Relaxed structures: BaZrO3

In BaZrO3, one Ba atom in 8 was replaced by Ca, Rb or Sr. All runs used one cell of 40 atoms, in which the atoms and the lattice relaxed.

Ca substituting for Ba in BaZrO3 (Pm-3m), 1 in 8, relaxed in PBEsol (VASP) (doubtful: the result may have an error that comes from the set-up or the analysis):
40
Lattice="5.8939 0 5.8939 5.9042 0.0128 -5.9042 0.009 8.3764 -0.009" pbc="T T T"
O 7.202 4.225 -4.259
O 4.54 8.331 -4.306
Ba 5.95 2.083 -3.007
Ba 5.937 6.279 -2.994
Zr 2.953 0.025 -2.941
O 8.814 2.092 -2.864
O 2.995 6.289 -2.837
O 4.548 4.046 -1.605
O 7.249 8.331 -1.597
O 10.198 8.36 -1.361
O 4.226 0.213 -1.283
O 1.718 4.041 -1.261
O 7.515 4.22 -1.349
Ca 3.303 2.338 -0.36
O 5.78 6.289 -0.052
Ba 8.895 6.316 -0.058
Zr 0.025 0.012 -0.008
Zr 5.884 0.025 -0.01
O 5.901 2.109 0.014
Ba 8.869 2.085 -0.032
O 11.701 2.092 0.023
Zr 0.048 4.16 -0.023
Zr 5.929 4.214 -0.023
Ba 2.948 6.31 -0.005
O 4.204 4.041 1.225
O 10.186 4.22 1.322
O 1.558 8.319 1.385
O 7.484 8.355 1.353
O 7.201 4.253 1.635
O 4.568 8.374 1.613
Zr 2.952 0.012 2.918
Ba 5.905 2.091 2.932
O 8.823 2.109 2.936
Zr 2.966 4.16 2.895
Zr 8.86 4.214 2.908
O 2.998 6.259 2.919
Ba 5.883 6.339 2.954
O 4.598 4.181 4.239
O 7.224 8.374 4.269
O 5.918 6.259 5.839

Rb substituting for Ba in BaZrO3 (Pm-3m), 1 in 8, relaxed in PBEsol (VASP):
{"group": "Pm-3m", "cell": {"a": 8.384}, "sites": [["Ba", "1b", 0.5, 0.5, 0.5], ["Ba", "3c", 0, 0.5, 0.5], ["Ba", "3d", 0, 0, 0.5], ["O", "12i", 0, 0.2558, 0.2558], ["O", "12j", 0.2514, 0.2514, 0.5], ["Rb", "1a", 0, 0, 0], ["Zr", "8g", 0.2492, 0.2492, 0.2492]]}

Sr substituting for Ba in BaZrO3 (Pm-3m), 1 in 8, relaxed in PBEsol (VASP):
{"group": "Pm-3m", "cell": {"a": 8.367}, "sites": [["Ba", "1b", 0.5, 0.5, 0.5], ["Ba", "3c", 0, 0.5, 0.5], ["Ba", "3d", 0, 0, 0.5], ["O", "12i", 0, 0.2477, 0.2477], ["O", "12j", 0.2492, 0.2492, 0.5], ["Sr", "1a", 0, 0, 0], ["Zr", "8g", 0.2492, 0.2492, 0.2492]]}
